Relaxed structures: HfNi2Cu

In HfNi2Cu, every Hf atom was replaced by Zr, Nb or Ta. Each began in the structure of HfNi2Cu, and the atoms and the lattice relaxed within its symmetry.

HfNi2Cu (I4/mmm), relaxed in LDA (VASP):
{"group": "I4/mmm", "cell": {"a": 3.721, "c": 7.191}, "sites": [["Cu", "2b", 0, 0, 0.5], ["Hf", "2a", 0, 0, 0], ["Ni", "4d", 0, 0.5, 0.25]]}

HfNi2Cu (I4/mmm), relaxed in LAK (VASP):
{"group": "I4/mmm", "cell": {"a": 3.843, "c": 7.376}, "sites": [["Cu", "2b", 0, 0, 0.5], ["Hf", "2a", 0, 0, 0], ["Ni", "4d", 0, 0.5, 0.25]]}

HfNi2Cu (I4/mmm), relaxed in r2SCAN-L (VASP):
{"group": "I4/mmm", "cell": {"a": 3.798, "c": 7.33}, "sites": [["Cu", "2b", 0, 0, 0.5], ["Hf", "2a", 0, 0, 0], ["Ni", "4d", 0, 0.5, 0.25]]}

HfNi2Cu (I4/mmm), relaxed in HSE06 (our DFT code):
{"group": "I4/mmm", "cell": {"a": 3.791, "c": 7.323}, "sites": [["Cu", "2b", 0, 0, 0.5], ["Hf", "2a", 0, 0, 0], ["Ni", "4d", 0, 0.5, 0.25]]}

ZrNi2Cu (I4/mmm), relaxed in LDA (VASP):
{"group": "I4/mmm", "cell": {"a": 3.756, "c": 7.204}, "sites": [["Cu", "2b", 0, 0, 0.5], ["Ni", "4d", 0, 0.5, 0.25], ["Zr", "2a", 0, 0, 0]]}

ZrNi2Cu (I4/mmm), relaxed in LAK (VASP):
{"group": "I4/mmm", "cell": {"a": 3.893, "c": 7.39}, "sites": [["Cu", "2b", 0, 0, 0.5], ["Ni", "4d", 0, 0.5, 0.25], ["Zr", "2a", 0, 0, 0]]}

ZrNi2Cu (I4/mmm), relaxed in r2SCAN-L (VASP):
{"group": "I4/mmm", "cell": {"a": 3.835, "c": 7.345}, "sites": [["Cu", "2b", 0, 0, 0.5], ["Ni", "4d", 0, 0.5, 0.25], ["Zr", "2a", 0, 0, 0]]}

ZrNi2Cu (I4/mmm), relaxed in HSE06 (our DFT code):
{"group": "I4/mmm", "cell": {"a": 3.816, "c": 7.312}, "sites": [["Cu", "2b", 0, 0, 0.5], ["Ni", "4d", 0, 0.5, 0.25], ["Zr", "2a", 0, 0, 0]]}

NbNi2Cu (I4/mmm), relaxed in PBEsol (our DFT code):
{"group": "I4/mmm", "cell": {"a": 3.705, "c": 7.143}, "sites": [["Cu", "2b", 0, 0, 0.5], ["Nb", "2a", 0, 0, 0], ["Ni", "4d", 0, 0.5, 0.25]]}

NbNi2Cu (I4/mmm), relaxed in LDA (VASP):
{"group": "I4/mmm", "cell": {"a": 3.68, "c": 7.103}, "sites": [["Cu", "2b", 0, 0, 0.5], ["Nb", "2a", 0, 0, 0], ["Ni", "4d", 0, 0.5, 0.25]]}

NbNi2Cu (I4/mmm), relaxed in LAK (VASP):
{"group": "I4/mmm", "cell": {"a": 3.792, "c": 7.254}, "sites": [["Cu", "2b", 0, 0, 0.5], ["Nb", "2a", 0, 0, 0], ["Ni", "4d", 0, 0.5, 0.25]]}

NbNi2Cu (I4/mmm), relaxed in r2SCAN-L (VASP):
{"group": "I4/mmm", "cell": {"a": 3.75, "c": 7.178}, "sites": [["Cu", "2b", 0, 0, 0.5], ["Nb", "2a", 0, 0, 0], ["Ni", "4d", 0, 0.5, 0.25]]}

NbNi2Cu (I4/mmm), relaxed in HSE06 (our DFT code):
{"group": "I4/mmm", "cell": {"a": 3.73, "c": 7.129}, "sites": [["Cu", "2b", 0, 0, 0.5], ["Nb", "2a", 0, 0, 0], ["Ni", "4d", 0, 0.5, 0.25]]}

TaNi2Cu (I4/mmm), relaxed in PBEsol (our DFT code):
{"group": "I4/mmm", "cell": {"a": 3.698, "c": 7.154}, "sites": [["Cu", "2b", 0, 0, 0.5], ["Ni", "4d", 0, 0.5, 0.25], ["Ta", "2a", 0, 0, 0]]}

TaNi2Cu (I4/mmm), relaxed in LDA (VASP):
{"group": "I4/mmm", "cell": {"a": 3.668, "c": 7.092}, "sites": [["Cu", "2b", 0, 0, 0.5], ["Ni", "4d", 0, 0.5, 0.25], ["Ta", "2a", 0, 0, 0]]}

TaNi2Cu (I4/mmm), relaxed in LAK (VASP):
{"group": "I4/mmm", "cell": {"a": 3.773, "c": 7.281}, "sites": [["Cu", "2b", 0, 0, 0.5], ["Ni", "4d", 0, 0.5, 0.25], ["Ta", "2a", 0, 0, 0]]}

TaNi2Cu (I4/mmm), relaxed in r2SCAN-L (VASP):
{"group": "I4/mmm", "cell": {"a": 3.738, "c": 7.197}, "sites": [["Cu", "2b", 0, 0, 0.5], ["Ni", "4d", 0, 0.5, 0.25], ["Ta", "2a", 0, 0, 0]]}

TaNi2Cu (I4/mmm), relaxed in HSE06 (our DFT code):
{"group": "I4/mmm", "cell": {"a": 3.719, "c": 7.158}, "sites": [["Cu", "2b", 0, 0, 0.5], ["Ni", "4d", 0, 0.5, 0.25], ["Ta", "2a", 0, 0, 0]]}

TaNi2Cu (I4/mmm), held on the lattice of HfNi2Cu, spin-polarized, relaxed in r2SCAN (our DFT code):
{"group": "I4/mmm", "cell": {"a": 3.782, "c": 7.288}, "sites": [["Cu", "2b", 0, 0, 0.5], ["Ni", "4d", 0, 0.5, 0.25], ["Ta", "2a", 0, 0, 0]]}

TaNi2Cu (I4/mmm), held on the lattice of HfNi2Cu, spin-polarized, relaxed in PBEsol (our DFT code):
{"group": "I4/mmm", "cell": {"a": 3.761, "c": 7.279}, "sites": [["Cu", "2b", 0, 0, 0.5], ["Ni", "4d", 0, 0.5, 0.25], ["Ta", "2a", 0, 0, 0]]}

TaNi2Cu (I4/mmm), held on the lattice of HfNi2Cu, spin-polarized, relaxed in LDA (VASP):
{"group": "I4/mmm", "cell": {"a": 3.721, "c": 7.191}, "sites": [["Cu", "2b", 0, 0, 0.5], ["Ni", "4d", 0, 0.5, 0.25], ["Ta", "2a", 0, 0, 0]]}

TaNi2Cu (I4/mmm), held on the lattice of HfNi2Cu, spin-polarized, relaxed in LAK (VASP):
{"group": "I4/mmm", "cell": {"a": 3.843, "c": 7.376}, "sites": [["Cu", "2b", 0, 0, 0.5], ["Ni", "4d", 0, 0.5, 0.25], ["Ta", "2a", 0, 0, 0]]}

TaNi2Cu (I4/mmm), held on the lattice of HfNi2Cu, spin-polarized, relaxed in r2SCAN-L (VASP):
{"group": "I4/mmm", "cell": {"a": 3.798, "c": 7.33}, "sites": [["Cu", "2b", 0, 0, 0.5], ["Ni", "4d", 0, 0.5, 0.25], ["Ta", "2a", 0, 0, 0]]}
